Relaxed structures: W2Mo3N5

Biaxial strain was applied to W2Mo3N5 in the (0001) plane. Positive strain is tensile. The atoms and the rest of the lattice relaxed, so that the only stress is the imposed one.

W2Mo3N5 (P-6m2), -1.6% biaxial strain in the (0001) plane, relaxed in PBEsol (VASP):
{"group": "P-6m2", "cell": {"a": 2.8, "c": 14.411}, "sites": [["Mo", "1a", 0, 0, 0], ["Mo", "2g", 0, 0, 0.1983], ["N", "1f", "2/3", "1/3", 0.5], ["N", "2i", "2/3", "1/3", 0.0989], ["N", "2i", "2/3", "1/3", 0.3017], ["W", "2g", 0, 0, 0.399]]}

W2Mo3N5 (P-6m2), -0.8% biaxial strain in the (0001) plane, relaxed in PBEsol (VASP):
{"group": "P-6m2", "cell": {"a": 2.823, "c": 14.343}, "sites": [["Mo", "1a", 0, 0, 0], ["Mo", "2g", 0, 0, 0.1983], ["N", "1f", "2/3", "1/3", 0.5], ["N", "2i", "2/3", "1/3", 0.0991], ["N", "2i", "2/3", "1/3", 0.3018], ["W", "2g", 0, 0, 0.399]]}

W2Mo3N5 (P-6m2), +0.8% biaxial strain in the (0001) plane, relaxed in PBEsol (VASP):
{"group": "P-6m2", "cell": {"a": 2.868, "c": 14.187}, "sites": [["Mo", "1a", 0, 0, 0], ["Mo", "2g", 0, 0, 0.1983], ["N", "1f", "2/3", "1/3", 0.5], ["N", "2i", "2/3", "1/3", 0.0994], ["N", "2i", "2/3", "1/3", 0.3023], ["W", "2g", 0, 0, 0.399]]}

W2Mo3N5 (P-6m2), +1.6% biaxial strain in the (0001) plane, relaxed in PBEsol (VASP):
{"group": "P-6m2", "cell": {"a": 2.891, "c": 14.116}, "sites": [["Mo", "1a", 0, 0, 0], ["Mo", "2g", 0, 0, 0.1983], ["N", "1f", "2/3", "1/3", 0.5], ["N", "2i", "2/3", "1/3", 0.0996], ["N", "2i", "2/3", "1/3", 0.3025], ["W", "2g", 0, 0, 0.399]]}

W2Mo3N5 (P-6m2), +1.6% biaxial strain in the (0001) plane, other dimensions held, relaxed in PBEsol (VASP):
{"group": "P-6m2", "cell": {"a": 2.891, "c": 14.265}, "sites": [["Mo", "1a", 0, 0, 0], ["Mo", "2g", 0, 0, 0.1982], ["N", "1f", "2/3", "1/3", 0.5], ["N", "2i", "2/3", "1/3", 0.0996], ["N", "2i", "2/3", "1/3", 0.303], ["W", "2g", 0, 0, 0.399]]}
